Relaxed structures from a DFT study of Sr on In's site in In2O3 (Ia-3)

They can include metastable forms and reference structures, such as a clean host or a free molecule. Learned potentials proposed many of the starting structures, and made any amorphous part.

A periodic cell (In31O48Sr, net moment 1 μB), relaxed in HSE06:
80
Lattice="0 0 -10.1568 0 10.1568 0 10.1568 0 0" pbc="T T T"
In 7.607 7.263 -10.124
In 2.562 7.921 -10.121
O 3.72 1.329 -9.186
O 6.437 3.735 -9.207
O 1.429 6.34 -9.176
O 8.606 8.715 -8.986
O 0.916 3.533 -8.847
O 6.038 6.468 -8.796
O 4.181 8.735 -8.821
O 6.469 0.989 -8.683
O 8.798 1.594 -8.746
O 3.696 4.095 -8.749
O 8.816 5.985 -8.726
O 1.437 9.008 -8.604
In 5.047 2.573 -7.949
In 10.134 7.574 -7.922
In 2.18 5.047 -7.618
In 7.265 5.061 -7.616
In 2.903 10.124 -7.612
In 7.944 10.095 -7.513
In 5.09 7.6 -7.262
In 10.108 2.563 -7.235
O 1.311 0.975 -6.577
O 8.792 4.112 -6.472
O 3.733 6.03 -6.508
O 6.401 9.172 -6.456
O 4.099 1.413 -6.433
O 6.04 3.658 -6.424
O 0.967 6.466 -6.416
O 9.193 8.707 -6.341
O 1.412 3.734 -6.063
O 8.742 1.331 -6.016
O 6.509 6.416 -6.033
O 3.675 8.795 -6.047
In 2.534 2.19 -5.112
In 7.615 2.888 -5.056
In 0.002 5.081 -5.073
In 5.078 5.082 -5.075
In 2.545 7.261 -5.095
In 0.018 10.147 -5.07
In 5.068 10.148 -5.072
In 7.618 7.947 -5.034
O 1.44 8.811 -4.154
O 6.477 1.356 -4.125
O 3.646 3.736 -4.13
O 8.747 6.423 -4.093
O 0.988 1.424 -3.804
O 9.194 3.682 -3.751
O 3.74 0.967 -3.691
O 6.422 4.117 -3.651
O 1.358 6.04 -3.679
O 4.122 6.504 -3.735
O 6.061 8.74 -3.725
O 8.841 9.18 -3.612
In 5.047 2.547 -2.912
In 0.042 7.606 -2.882
In 7.275 0.027 -2.57
In 2.24 10.126 -2.567
In 2.891 5.101 -2.545
In 7.962 5.122 -2.547
In 0.058 2.578 -2.259
In 5.097 7.624 -2.192
O 8.72 1.189 -1.593
O 4.121 3.688 -1.367
O 1.348 4.157 -1.427
O 6.423 6.069 -1.416
O 1.149 8.611 -1.419
O 3.794 9.182 -1.437
O 5.981 1.432 -1.347
O 9.187 6.563 -1.318
O 1.566 1.427 -1.139
O 8.733 3.833 -1.003
O 3.678 6.427 -0.964
O 6.553 8.846 -0.968
In 7.539 2.324 -0.169
Sr 10.125 0.004 -0.014
In 2.565 2.88 -0.039
In 0.002 5.083 -0.007
In 5.06 5.095 -0.004
In 5.087 10.136 -0.032

A periodic cell (In31O48Sr, charge +1, net moment 2 μB), relaxed in HSE06:
80
Lattice="0 0 -10.1568 0 10.1568 0 10.1568 0 0" pbc="T T T"
In 7.588 7.282 -10.11
In 2.641 7.825 -9.979
O 3.687 1.317 -9.193
O 6.452 3.741 -9.204
O 1.427 6.302 -9.154
O 8.603 8.748 -9.004
O 0.908 3.513 -8.852
O 8.872 1.642 -8.77
O 3.698 4.079 -8.754
O 6.031 6.472 -8.796
O 4.202 8.744 -8.802
O 6.484 1.005 -8.731
O 8.81 6.01 -8.739
O 1.44 8.978 -8.603
In 5.056 2.562 -7.958
In 10.122 7.569 -7.902
In 2.187 5.03 -7.606
In 7.267 5.072 -7.616
In 2.892 10.122 -7.596
In 7.918 10.099 -7.526
In 10.121 2.572 -7.207
In 5.096 7.591 -7.242
O 1.307 0.97 -6.57
O 8.793 4.118 -6.476
O 3.732 6.028 -6.507
O 6.401 9.175 -6.455
O 4.1 1.41 -6.444
O 6.043 3.659 -6.431
O 0.968 6.466 -6.407
O 9.189 8.711 -6.337
O 1.412 3.732 -6.064
O 8.717 1.331 -6.049
O 6.509 6.421 -6.028
O 3.676 8.796 -6.037
In 5.077 0 -5.081
In 10.155 0 -5.081
In 2.54 2.198 -5.127
In 7.608 2.896 -5.064
In 5.077 5.078 -5.081
In 10.155 5.078 -5.081
In 2.547 7.26 -5.098
In 7.614 7.958 -5.035
O 6.478 1.36 -4.125
O 3.645 3.735 -4.133
O 8.742 6.424 -4.097
O 1.437 8.825 -4.112
O 0.965 1.445 -3.825
O 9.187 3.69 -3.755
O 3.753 0.981 -3.707
O 6.423 4.128 -3.655
O 1.361 6.038 -3.686
O 4.111 6.497 -3.731
O 6.054 8.746 -3.718
O 8.848 9.186 -3.592
In 0.034 7.584 -2.955
In 5.058 2.565 -2.92
In 7.262 0.035 -2.566
In 2.237 0.057 -2.635
In 7.968 5.126 -2.555
In 2.888 5.085 -2.546
In 0.032 2.587 -2.26
In 5.098 7.595 -2.204
O 8.714 1.178 -1.559
O 5.953 1.412 -1.36
O 4.124 3.684 -1.366
O 1.344 4.146 -1.423
O 6.457 6.078 -1.408
O 1.282 8.514 -1.392
O 3.67 9.151 -1.431
O 9.247 6.643 -1.31
O 1.551 1.408 -1.157
O 8.728 3.854 -1.007
O 3.702 6.415 -0.958
O 6.468 8.839 -0.97
In 7.513 2.332 -0.183
In 2.566 2.874 -0.052
In 5.077 0 -0.003
Sr 10.155 -0.001 -0.002
In 5.077 5.078 -0.003
In 10.156 5.078 -0.002

A periodic cell (In31O48Sr, charge +2, net moment 1 μB), relaxed in DD-RSH-CAM:
80
Lattice="0 0 -10.1568 0 10.1568 0 10.1568 0 0" pbc="T T T"
In 5.147 5.085 -10.15
In 5.063 0.011 -10.142
In 7.529 2.286 -10.06
In 0.017 5.028 -10.145
In 7.643 7.314 -10.122
In 2.79 7.78 -9.888
Sr 0.422 0.419 -9.639
O 3.578 1.295 -9.198
O 1.453 6.308 -9.192
O 6.47 3.777 -9.148
O 8.697 8.787 -9.06
O 0.981 3.546 -8.856
O 8.832 5.992 -8.78
O 6.076 6.498 -8.795
O 6.316 0.989 -8.723
O 8.905 1.633 -8.665
O 3.755 4.098 -8.737
O 4.263 8.744 -8.737
O 1.566 8.884 -8.583
In 5.041 2.542 -7.935
In 10.132 7.576 -7.945
In 7.902 0.006 -7.606
In 2.204 5.043 -7.612
In 7.274 5.087 -7.608
In 2.949 10.096 -7.537
In 10.093 2.606 -7.215
In 5.111 7.577 -7.217
O 1.298 0.944 -6.611
O 8.788 4.142 -6.464
O 3.728 6.04 -6.482
O 6.408 9.184 -6.474
O 4.087 1.403 -6.417
O 6.039 3.648 -6.418
O 0.975 6.484 -6.42
O 9.205 8.736 -6.407
O 1.411 3.734 -6.075
O 8.73 1.354 -6
O 6.489 6.403 -6.044
O 3.648 8.79 -5.97
In 10.131 0.006 -5.11
In 2.555 2.217 -5.143
In 7.607 2.882 -5.082
In 5.077 5.056 -5.084
In 10.155 5.096 -5.109
In 2.527 7.254 -5.057
In 7.598 7.948 -5.137
In 5.083 10.151 -5.084
O 6.493 1.328 -4.108
O 3.668 3.722 -4.117
O 8.685 6.384 -4.143
O 1.007 1.437 -3.853
O 1.369 8.803 -3.874
O 8.707 9.153 -3.776
O 3.807 1 -3.674
O 9.224 3.69 -3.75
O 6.452 4.092 -3.666
O 1.335 6.053 -3.687
O 4.103 6.47 -3.713
O 5.967 8.691 -3.746
In 10.022 7.557 -3.02
In 5.132 2.555 -2.895
In 2.295 0.112 -2.613
In 2.93 5.09 -2.57
In 7.158 10.053 -2.632
In 7.982 5.05 -2.537
In 0.234 2.722 -2.333
In 5.078 7.572 -2.184
O 9.1 0.386 -1.559
O 9.901 9.527 -1.534
O 6.235 1.397 -1.358
O 4.197 3.671 -1.361
O 1.42 4.22 -1.416
O 6.509 6.051 -1.398
O 9.268 6.511 -1.364
O 3.505 9.122 -1.308
O 1.593 1.522 -1.221
O 8.819 3.554 -1.043
O 6.409 8.804 -0.994
O 3.748 6.395 -0.947
In 2.639 2.95 -0.032

A periodic cell (In31O48Sr, charge +1), relaxed in DD-RSH-CAM:
80
Lattice="0 0 -10.1568 0 10.1568 0 10.1568 0 0" pbc="T T T"
In 5.066 0.014 -10.144
In 5.137 5.08 -10.146
In 7.632 7.301 -10.127
In 7.532 2.282 -10.049
In 2.782 7.792 -9.891
Sr 0.282 0.273 -9.792
O 3.62 1.311 -9.174
O 1.447 6.324 -9.191
O 6.462 3.77 -9.135
O 8.67 8.767 -9.061
O 0.978 3.587 -8.827
O 8.825 5.984 -8.773
O 6.069 6.489 -8.785
O 6.329 0.982 -8.711
O 8.929 1.619 -8.677
O 3.748 4.102 -8.726
O 4.261 8.745 -8.743
O 1.554 8.901 -8.587
In 5.041 2.536 -7.92
In 10.131 7.566 -7.944
In 7.903 0.004 -7.596
In 2.189 5.04 -7.599
In 7.276 5.076 -7.597
In 2.94 10.114 -7.545
In 10.108 2.59 -7.22
In 5.105 7.583 -7.212
O 1.31 0.953 -6.595
O 3.724 6.034 -6.474
O 6.406 9.181 -6.462
O 4.093 1.401 -6.392
O 6.04 3.647 -6.404
O 8.791 4.135 -6.449
O 0.966 6.467 -6.417
O 9.201 8.733 -6.43
O 1.413 3.729 -6.051
O 8.728 1.349 -6.006
O 6.483 6.396 -6.038
O 3.664 8.785 -5.99
In 10.14 0 -5.116
In 2.555 2.205 -5.114
In 7.614 2.877 -5.061
In 0.002 5.088 -5.069
In 5.072 5.052 -5.066
In 2.52 7.254 -5.06
In 7.59 7.937 -5.134
In 5.076 10.141 -5.045
O 6.494 1.331 -4.085
O 3.667 3.718 -4.101
O 8.698 6.396 -4.12
O 1.393 8.787 -4.01
O 1.005 1.444 -3.866
O 8.69 9.148 -3.834
O 9.214 3.674 -3.723
O 6.445 4.093 -3.652
O 1.328 6.072 -3.661
O 4.098 6.468 -3.705
O 5.987 8.708 -3.714
O 3.778 0.973 -3.638
In 10.018 7.648 -2.989
In 5.115 2.537 -2.88
In 2.187 0.087 -2.595
In 2.9 5.083 -2.556
In 7.256 10.077 -2.596
In 7.987 5.06 -2.534
In 0.156 2.603 -2.287
In 5.068 7.591 -2.182
O 9.229 0.542 -1.77
O 0.039 9.6 -1.8
O 1.381 4.201 -1.419
O 6.496 6.052 -1.393
O 9.253 6.526 -1.356
O 6.233 1.398 -1.341
O 4.19 3.673 -1.35
O 3.489 9.113 -1.314
O 1.64 1.547 -1.176
O 8.788 3.577 -1.018
O 6.42 8.812 -0.985
O 3.742 6.395 -0.94
In 2.621 2.951 -0.013
In 0.015 5.035 -0.001

A periodic cell (In31O48Sr, charge -1), relaxed in DD-RSH-CAM:
80
Lattice="0 0 -10.1568 0 10.1568 0 10.1568 0 0" pbc="T T T"
In 7.602 7.263 -10.128
In 2.566 7.922 -10.135
O 3.622 1.331 -9.18
O 6.464 3.736 -9.188
O 1.414 6.369 -9.189
O 8.6 8.711 -9.005
O 0.978 3.624 -8.828
O 3.727 4.097 -8.752
O 6.04 6.467 -8.797
O 4.159 8.727 -8.815
O 6.368 0.971 -8.744
O 9.001 1.556 -8.713
O 8.812 5.997 -8.73
O 1.444 9.002 -8.604
In 5.057 2.526 -7.974
In 10.132 7.59 -7.924
In 7.921 0.024 -7.593
In 2.184 5.059 -7.633
In 7.265 5.059 -7.617
In 2.892 10.124 -7.606
In 10.124 2.553 -7.266
In 5.096 7.614 -7.268
O 1.33 0.979 -6.535
O 8.793 4.115 -6.47
O 3.73 6.038 -6.503
O 6.419 9.185 -6.467
O 4.096 1.407 -6.43
O 6.038 3.655 -6.428
O 0.969 6.464 -6.422
O 9.184 8.741 -6.372
O 1.406 3.729 -6.062
O 8.725 1.343 -5.999
O 6.5 6.425 -6.042
O 3.689 8.794 -6.044
In 5.077 -0.001 -5.081
In 10.155 0 -5.081
In 2.524 2.185 -5.101
In 7.614 2.891 -5.061
In 5.078 5.078 -5.081
In 10.155 5.078 -5.081
In 2.541 7.266 -5.101
In 7.63 7.971 -5.061
O 1.429 8.813 -4.162
O 6.466 1.362 -4.118
O 3.654 3.731 -4.121
O 8.748 6.427 -4.099
O 0.969 1.415 -3.79
O 3.735 0.971 -3.695
O 9.185 3.692 -3.739
O 6.423 4.117 -3.658
O 1.362 6.041 -3.692
O 4.116 6.501 -3.734
O 6.059 8.749 -3.731
O 8.824 9.178 -3.627
In 5.058 2.542 -2.893
In 0.03 7.603 -2.896
In 7.262 0.032 -2.556
In 2.234 10.133 -2.569
In 2.89 5.097 -2.545
In 7.97 5.097 -2.528
In 0.023 2.566 -2.237
In 5.097 7.63 -2.188
O 8.71 1.153 -1.558
O 4.114 3.69 -1.365
O 1.343 4.159 -1.432
O 6.426 6.059 -1.409
O 1.153 8.601 -1.449
O 3.786 9.185 -1.418
O 5.995 1.429 -1.346
O 9.177 6.532 -1.334
O 1.555 1.446 -1.157
O 8.74 3.787 -0.973
O 3.691 6.42 -0.973
O 6.531 8.825 -0.982
Sr 0 0.001 -0.002
In 5.077 0 -0.003
In 7.588 2.235 -0.028
In 2.553 2.893 -0.034
In 5.077 5.078 -0.003
In 10.155 5.078 -0.003

A periodic cell (In31O48Sr, charge +3), relaxed in DD-RSH-CAM:
80
Lattice="0 0 -10.1568 0 10.1568 0 10.1568 0 0" pbc="T T T"
In 2.59 2.91 -10.112
In 7.54 7.224 -10.112
In 2.892 7.729 -10.066
O 3.697 1.383 -9.202
O 6.482 3.73 -9.23
O 1.391 6.665 -9.142
O 9.049 1.467 -8.856
O 0.985 3.738 -8.866
O 8.508 8.607 -8.851
O 1.308 9.967 -8.895
O 6.388 0.972 -8.76
O 3.732 4.14 -8.752
O 8.775 5.929 -8.789
O 5.971 6.463 -8.831
O 4.084 8.775 -8.761
In 5.091 2.541 -7.997
In 9.918 7.432 -7.81
In 7.91 0.053 -7.589
In 7.229 5.04 -7.638
In 2.195 5.063 -7.61
In 2.961 0.083 -7.54
In 10.122 2.498 -7.368
In 5.09 7.601 -7.244
O 8.788 4.069 -6.561
O 6.027 3.661 -6.47
O 3.704 6.061 -6.507
O 6.413 9.171 -6.497
O 1.346 0.908 -6.4
O 4.122 1.452 -6.436
O 0.948 6.438 -6.411
O 9.23 8.689 -6.265
O 8.757 1.316 -6.053
O 1.387 3.669 -6.13
O 6.489 6.412 -6.071
O 3.626 8.81 -6.024
In 7.582 2.86 -5.169
In 10.136 4.985 -5.154
In 5.11 0.009 -5.143
In 2.529 2.207 -5.116
In 5.051 5.056 -5.131
In 2.55 7.228 -5.066
In 7.585 7.956 -5.082
In 10.131 0.017 -5.004
O 6.482 1.352 -4.176
O 3.638 3.712 -4.154
O 8.661 6.354 -4.113
O 1.426 8.713 -3.881
O 9.121 3.656 -3.846
O 4.097 6.453 -3.751
O 6.056 8.743 -3.764
O 3.809 0.987 -3.745
O 6.367 4.08 -3.727
O 1.316 5.942 -3.699
O 1.043 1.384 -3.598
O 8.841 9.173 -3.558
In 10.076 7.464 -3.057
In 5.084 2.543 -2.928
In 2.426 10.121 -2.714
In 7.196 0.056 -2.622
In 2.88 4.982 -2.599
In 7.857 5.024 -2.647
In 10.048 2.638 -2.325
In 5.146 7.563 -2.276
O 8.655 1.263 -1.651
O 3.708 9 -1.478
O 5.982 1.402 -1.381
O 4.096 3.618 -1.379
O 1.354 3.907 -1.434
O 6.493 6.064 -1.446
O 9.459 6.909 -1.176
O 8.728 3.929 -1.058
O 3.724 6.281 -1.041
O 6.528 8.834 -0.978
O 1.647 0.828 -0.806
Sr 9.619 9.804 -0.312
In 7.596 2.27 -0.05
In 5.102 0.02 -0.011
In 5.112 5.002 -0.046
In 0.016 5.137 -0.049
O 1.851 9.835 -0.001

A periodic cell (In31O48Sr, charge +1, net moment 2 μB), relaxed in DD-RSH-CAM:
80
Lattice="0 0 -10.1568 0 10.1568 0 10.1568 0 0" pbc="T T T"
In 7.589 7.275 -10.122
In 2.663 7.848 -9.986
O 3.68 1.318 -9.194
O 6.444 3.743 -9.219
O 1.428 6.321 -9.145
O 8.608 8.755 -8.99
O 0.939 3.533 -8.851
O 6.519 1.006 -8.755
O 9.032 1.801 -8.849
O 3.708 4.078 -8.751
O 6.043 6.467 -8.787
O 4.203 8.742 -8.782
O 8.815 6.018 -8.74
O 1.45 8.989 -8.605
In 5.085 2.532 -7.981
In 10.132 7.578 -7.897
In 2.21 5.054 -7.618
In 7.269 5.067 -7.625
In 2.899 10.127 -7.593
In 7.857 10.071 -7.533
In 0.023 2.602 -7.182
In 5.082 7.579 -7.239
O 1.332 0.979 -6.536
O 4.112 1.401 -6.453
O 6.055 3.662 -6.451
O 8.807 4.12 -6.473
O 3.729 6.043 -6.485
O 0.966 6.485 -6.392
O 6.378 9.145 -6.439
O 9.17 8.719 -6.334
O 8.726 1.332 -6.145
O 1.444 3.758 -6.062
O 6.493 6.415 -6.03
O 3.653 8.799 -6.016
In 5.077 0 -5.081
In 10.156 0 -5.081
In 2.563 2.211 -5.129
In 7.611 2.891 -5.094
In 5.077 5.078 -5.081
In 10.156 5.078 -5.081
In 2.544 7.265 -5.068
In 7.591 7.945 -5.033
O 6.501 1.357 -4.145
O 3.661 3.741 -4.132
O 8.711 6.398 -4.1
O 1.428 8.824 -4.017
O 0.984 1.437 -3.828
O 9.188 3.671 -3.77
O 3.777 1.012 -3.723
O 6.426 4.113 -3.677
O 1.347 6.035 -3.689
O 4.099 6.495 -3.711
O 6.043 8.755 -3.709
O 8.822 9.177 -3.626
In 10.131 7.554 -2.979
In 5.073 2.577 -2.923
In 7.255 0.03 -2.568
In 2.297 0.085 -2.628
In 2.885 5.089 -2.537
In 7.945 5.102 -2.544
In 0.022 2.578 -2.264
In 5.07 7.624 -2.181
O 8.704 1.168 -1.557
O 5.951 1.414 -1.38
O 4.111 3.689 -1.374
O 1.34 4.138 -1.421
O 6.446 6.078 -1.411
O 3.636 9.15 -1.407
O 9.215 6.623 -1.31
O 1.122 8.355 -1.313
O 1.546 1.401 -1.171
O 8.727 3.835 -1.017
O 6.474 8.838 -0.968
O 3.71 6.414 -0.943
In 7.492 2.309 -0.176
In 5.077 0 -0.002
Sr 10.155 -0.001 -0.003
In 2.565 2.881 -0.04
In 5.077 5.078 -0.003
In 10.156 5.078 -0.003

A periodic cell (In31O48Sr, charge +3), relaxed in HSE06:
80
Lattice="0 0 -10.1568 0 10.1568 0 10.1568 0 0" pbc="T T T"
In 2.575 2.893 -10.111
In 7.536 7.213 -10.102
In 2.892 7.719 -10.062
O 1.805 9.775 -10.147
O 3.67 1.359 -9.208
O 6.492 3.731 -9.231
O 1.396 6.651 -9.136
O 9.06 1.458 -8.866
O 0.982 3.726 -8.868
O 1.24 9.906 -8.877
O 6.384 0.971 -8.755
O 8.785 5.933 -8.786
O 5.956 6.463 -8.837
O 8.498 8.61 -8.846
O 4.087 8.773 -8.756
O 3.734 4.129 -8.748
In 5.087 2.537 -7.998
In 9.943 7.467 -7.823
In 7.928 0.063 -7.588
In 7.235 5.042 -7.64
In 2.201 5.061 -7.609
In 2.936 0.078 -7.55
In 10.131 2.489 -7.374
In 5.096 7.605 -7.243
O 8.796 4.073 -6.571
O 6.024 3.657 -6.467
O 3.715 6.065 -6.518
O 6.416 9.178 -6.507
O 1.333 0.914 -6.413
O 4.115 1.459 -6.438
O 0.958 6.461 -6.406
O 9.242 8.706 -6.26
O 1.394 3.679 -6.128
O 6.507 6.411 -6.069
O 8.76 1.32 -6.037
O 3.615 8.82 -6.023
In 5.108 0.014 -5.153
In 7.584 2.866 -5.173
In 10.134 4.997 -5.161
In 2.529 2.211 -5.115
In 5.052 5.062 -5.136
In 2.55 7.239 -5.07
In 7.594 7.962 -5.083
In 10.135 0.026 -4.985
O 6.484 1.354 -4.188
O 3.637 3.719 -4.157
O 8.666 6.362 -4.112
O 1.433 8.725 -3.882
O 9.127 3.659 -3.85
O 4.101 6.463 -3.756
O 6.055 8.741 -3.772
O 3.811 0.987 -3.74
O 6.365 4.087 -3.722
O 1.315 5.94 -3.692
O 1.051 1.399 -3.597
O 8.854 9.182 -3.523
In 10.093 7.467 -3.045
In 5.085 2.546 -2.928
In 2.429 10.127 -2.694
In 7.186 0.065 -2.628
In 2.878 4.983 -2.6
In 7.861 5.027 -2.65
In 10.05 2.645 -2.32
In 5.154 7.562 -2.281
O 8.653 1.272 -1.66
O 3.728 9.004 -1.464
O 5.977 1.408 -1.375
O 4.089 3.6 -1.374
O 1.35 3.921 -1.432
O 6.491 6.061 -1.448
O 8.728 3.944 -1.051
O 9.491 6.963 -1.144
O 3.714 6.272 -1.046
O 6.558 8.84 -0.978
O 1.606 0.787 -0.813
Sr 9.579 9.728 -0.393
In 5.109 4.991 -0.05
In 5.103 0.009 -0.01
In 7.606 2.267 -0.047
In 0.029 5.148 -0.049

A periodic cell (In31O48Sr, charge +1, net moment 2 μB), relaxed in HSE06:
80
Lattice="0 0 -10.1568 0 10.1568 0 10.1568 0 0" pbc="T T T"
In 7.588 7.285 -10.115
In 2.643 7.845 -9.989
O 3.675 1.316 -9.195
O 6.454 3.744 -9.219
O 1.431 6.311 -9.143
O 8.603 8.762 -8.994
O 0.932 3.519 -8.862
O 6.511 1.005 -8.757
O 9.037 1.798 -8.848
O 6.039 6.472 -8.79
O 4.201 8.737 -8.788
O 3.71 4.077 -8.749
O 8.816 6.015 -8.735
O 1.444 8.993 -8.596
In 5.083 2.534 -7.974
In 10.13 7.578 -7.902
In 2.208 5.044 -7.612
In 7.272 5.063 -7.623
In 2.897 10.129 -7.594
In 7.875 10.088 -7.535
In 0.004 2.585 -7.191
In 5.085 7.582 -7.238
O 1.324 0.974 -6.543
O 8.809 4.122 -6.476
O 3.733 6.038 -6.498
O 6.381 9.154 -6.452
O 4.115 1.408 -6.447
O 6.05 3.656 -6.442
O 0.969 6.488 -6.392
O 9.177 8.71 -6.333
O 8.715 1.327 -6.119
O 1.437 3.75 -6.065
O 6.506 6.41 -6.028
O 3.652 8.804 -6.02
In 5.077 0 -5.081
In 10.155 0 -5.081
In 2.56 2.207 -5.13
In 7.608 2.889 -5.091
In 5.077 5.078 -5.081
In 10.156 5.078 -5.081
In 2.547 7.267 -5.071
In 7.594 7.949 -5.032
O 6.503 1.352 -4.142
O 3.648 3.746 -4.134
O 8.718 6.406 -4.097
O 1.439 8.829 -4.043
O 0.978 1.446 -3.829
O 9.185 3.668 -3.77
O 3.773 1.002 -3.71
O 6.422 4.118 -3.664
O 1.346 6.034 -3.685
O 4.105 6.5 -3.72
O 6.039 8.748 -3.714
O 8.83 9.182 -3.619
In 10.15 7.571 -2.971
In 5.069 2.574 -2.924
In 7.258 0.027 -2.568
In 2.279 0.068 -2.627
In 2.882 5.093 -2.539
In 7.947 5.112 -2.55
In 0.025 2.579 -2.26
In 5.071 7.622 -2.187
O 8.71 1.163 -1.566
O 5.953 1.419 -1.374
O 4.115 3.684 -1.372
O 1.338 4.141 -1.426
O 6.444 6.079 -1.413
O 3.643 9.151 -1.404
O 9.222 6.637 -1.299
O 1.117 8.358 -1.314
O 1.551 1.394 -1.168
O 8.723 3.846 -1.019
O 6.48 8.84 -0.967
O 3.701 6.412 -0.943
In 7.511 2.311 -0.172
In 5.077 0 -0.003
Sr 10.155 -0.001 -0.003
In 2.567 2.871 -0.047
In 5.077 5.078 -0.003
In 10.156 5.078 -0.003

A periodic cell (In31O48Sr, net moment 1 μB), relaxed in HSE06:
80
Lattice="0 0 -10.1568 0 10.1568 0 10.1568 0 0" pbc="T T T"
Sr 0.033 0.035 -10.113
In 7.588 7.287 -10.121
In 2.649 7.845 -9.993
O 3.594 1.319 -9.194
O 6.482 3.738 -9.204
O 1.426 6.333 -9.161
O 8.604 8.737 -9.018
O 0.976 3.595 -8.846
O 6.037 6.474 -8.796
O 4.193 8.736 -8.793
O 6.355 0.973 -8.746
O 8.999 1.562 -8.73
O 3.738 4.094 -8.749
O 8.814 6.007 -8.739
O 1.454 8.982 -8.589
In 5.062 2.533 -7.982
In 10.116 7.588 -7.911
In 7.915 0.04 -7.598
In 2.194 5.045 -7.624
In 7.265 5.064 -7.625
In 2.89 10.133 -7.591
In 10.118 2.555 -7.275
In 5.104 7.61 -7.246
O 1.322 0.973 -6.542
O 8.797 4.12 -6.489
O 3.729 6.046 -6.504
O 6.421 9.197 -6.476
O 4.102 1.42 -6.442
O 6.037 3.66 -6.434
O 0.964 6.489 -6.405
O 9.194 8.741 -6.352
O 1.408 3.736 -6.078
O 8.723 1.346 -6.002
O 6.502 6.431 -6.036
O 3.673 8.809 -6.019
In 5.098 0.018 -5.094
In 10.151 0.018 -5.075
In 2.542 2.217 -5.136
In 7.613 2.9 -5.076
In 5.076 5.084 -5.088
In 10.152 5.07 -5.1
In 2.544 7.273 -5.088
In 7.614 7.981 -5.065
O 6.49 1.367 -4.121
O 3.649 3.75 -4.134
O 8.714 6.41 -4.119
O 1.445 8.831 -4.041
O 0.983 1.453 -3.817
O 3.776 1.007 -3.714
O 9.189 3.69 -3.749
O 6.423 4.131 -3.662
O 1.349 6.037 -3.701
O 4.106 6.507 -3.726
O 6.044 8.755 -3.728
O 8.827 9.18 -3.615
In 10.14 7.566 -2.982
In 5.081 2.573 -2.905
In 7.256 0.036 -2.551
In 2.28 0.083 -2.631
In 2.886 5.096 -2.547
In 7.961 5.099 -2.533
In 0.016 2.576 -2.247
In 5.079 7.627 -2.195
O 8.73 1.139 -1.554
O 5.98 1.43 -1.354
O 4.116 3.687 -1.37
O 1.341 4.155 -1.439
O 6.446 6.072 -1.416
O 3.64 9.157 -1.41
O 9.212 6.598 -1.323
O 1.11 8.362 -1.325
O 1.558 1.414 -1.176
O 8.732 3.806 -0.985
O 3.71 6.413 -0.953
O 6.465 8.835 -0.976
In 5.049 0.022 -0.007
In 7.587 2.233 -0.04
In 2.555 2.898 -0.039
In 0.001 5.075 0.001
In 5.099 5.068 -0.008

A periodic cell (In31O48Sr, net moment 1 μB), relaxed in DD-RSH-CAM:
80
Lattice="0 0 -10.1568 0 10.1568 0 10.1568 0 0" pbc="T T T"
Sr 0.031 0.055 -10.099
In 7.592 7.282 -10.125
In 2.663 7.845 -9.99
O 3.603 1.323 -9.196
O 6.474 3.735 -9.205
O 1.426 6.339 -9.162
O 8.611 8.73 -9.013
O 6.357 0.978 -8.751
O 0.977 3.604 -8.842
O 3.734 4.092 -8.755
O 6.041 6.469 -8.793
O 4.194 8.74 -8.786
O 8.991 1.564 -8.717
O 8.812 6.008 -8.743
O 1.464 8.977 -8.595
In 5.062 2.534 -7.984
In 10.12 7.588 -7.911
In 7.912 0.037 -7.597
In 2.192 5.046 -7.626
In 7.263 5.064 -7.627
In 2.896 10.134 -7.591
In 10.118 2.557 -7.271
In 5.104 7.609 -7.245
O 1.328 0.972 -6.534
O 8.792 4.117 -6.484
O 3.722 6.049 -6.496
O 6.424 9.195 -6.47
O 4.101 1.413 -6.448
O 6.039 3.667 -6.439
O 0.965 6.483 -6.408
O 9.193 8.746 -6.353
O 1.403 3.734 -6.082
O 8.73 1.349 -6.002
O 6.492 6.436 -6.04
O 3.676 8.805 -6.019
In 5.099 0.019 -5.096
In 10.15 0.019 -5.071
In 2.544 2.219 -5.14
In 7.612 2.899 -5.077
In 5.076 5.085 -5.089
In 10.151 5.066 -5.103
In 2.544 7.271 -5.082
In 7.611 7.982 -5.067
O 6.486 1.37 -4.12
O 3.657 3.747 -4.132
O 8.713 6.407 -4.126
O 1.436 8.825 -4.015
O 0.992 1.446 -3.816
O 3.779 1.017 -3.727
O 9.188 3.694 -3.747
O 6.427 4.128 -3.671
O 1.348 6.039 -3.707
O 4.103 6.5 -3.719
O 6.045 8.763 -3.726
O 8.821 9.172 -3.624
In 10.122 7.551 -2.987
In 5.085 2.575 -2.907
In 7.255 0.037 -2.551
In 2.298 0.101 -2.634
In 2.887 5.096 -2.547
In 7.958 5.095 -2.531
In 0.012 2.575 -2.25
In 5.078 7.631 -2.192
O 8.723 1.142 -1.549
O 5.982 1.425 -1.359
O 4.114 3.692 -1.376
O 1.346 4.152 -1.435
O 6.445 6.071 -1.41
O 3.637 9.16 -1.405
O 9.202 6.578 -1.337
O 1.097 8.354 -1.32
O 1.557 1.422 -1.184
O 8.739 3.8 -0.988
O 3.717 6.417 -0.951
O 6.462 8.831 -0.978
In 5.052 0.02 -0.008
In 7.585 2.235 -0.037
In 2.557 2.903 -0.039
In 0 5.078 -0.003
In 5.098 5.068 -0.009
